Relaxed structures: InGaBi2

Biaxial strain was applied to InGaBi2 in the (001) plane. Positive strain is tensile. The atoms and the rest of the lattice relaxed, so that the only stress is the imposed one.

InGaBi2 (I-42d), relaxed in PBEsol (GPAW):
{"group": "I-42d", "cell": {"a": 6.521, "c": 12.975}, "sites": [["Bi", "8d", 0.2291, 0.75, 0.625], ["Ga", "4b", 0, 0, 0.5], ["In", "4a", 0, 0, 0]]}

InGaBi2 (I-42d), +1.2% biaxial strain in the (001) plane, relaxed in r2SCAN (VASP):
{"group": "I-42d", "cell": {"a": 6.643, "c": 12.883}, "sites": [["Bi", "8d", 0.2284, 0.75, 0.625], ["Ga", "4b", 0, 0, 0.5], ["In", "4a", 0, 0, 0]]}

InGaBi2 (I-42d), +1.2% biaxial strain in the (001) plane, relaxed in PBEsol (GPAW):
{"group": "I-42d", "cell": {"a": 6.599, "c": 12.793}, "sites": [["Bi", "8d", 0.2293, 0.75, 0.625], ["Ga", "4b", 0, 0, 0.5], ["In", "4a", 0, 0, 0]]}

InGaBi2 (I-42d), +2.4% biaxial strain in the (001) plane, relaxed in r2SCAN (VASP):
{"group": "I-42d", "cell": {"a": 6.722, "c": 12.708}, "sites": [["Bi", "8d", 0.2286, 0.75, 0.625], ["Ga", "4b", 0, 0, 0.5], ["In", "4a", 0, 0, 0]]}

InGaBi2 (I-42d), +2.4% biaxial strain in the (001) plane, relaxed in PBEsol (GPAW):
{"group": "I-42d", "cell": {"a": 6.677, "c": 12.607}, "sites": [["Bi", "8d", 0.2294, 0.75, 0.625], ["Ga", "4b", 0, 0, 0.5], ["In", "4a", 0, 0, 0]]}

InGaBi2 (I-42d), +3.6% biaxial strain in the (001) plane, relaxed in r2SCAN (VASP):
{"group": "I-42d", "cell": {"a": 6.8, "c": 12.529}, "sites": [["Bi", "8d", 0.2287, 0.75, 0.625], ["Ga", "4b", 0, 0, 0.5], ["In", "4a", 0, 0, 0]]}

InGaBi2 (I-42d), +3.6% biaxial strain in the (001) plane, relaxed in PBEsol (GPAW):
{"group": "I-42d", "cell": {"a": 6.755, "c": 12.418}, "sites": [["Bi", "8d", 0.2296, 0.75, 0.625], ["Ga", "4b", 0, 0, 0.5], ["In", "4a", 0, 0, 0]]}

InGaBi2 (I-42d), +3.6% biaxial strain in the (001) plane, other dimensions held, relaxed in r2SCAN (VASP):
{"group": "I-42d", "cell": {"a": 6.8, "c": 13.052}, "sites": [["Bi", "8d", 0.229, 0.75, 0.625], ["Ga", "4b", 0, 0, 0.5], ["In", "4a", 0, 0, 0]]}

InGaBi2 (I-42d), +3.6% biaxial strain in the (001) plane, other dimensions held, relaxed in PBEsol (GPAW):
{"group": "I-42d", "cell": {"a": 6.755, "c": 12.976}, "sites": [["Bi", "8d", 0.2298, 0.75, 0.625], ["Ga", "4b", 0, 0, 0.5], ["In", "4a", 0, 0, 0]]}
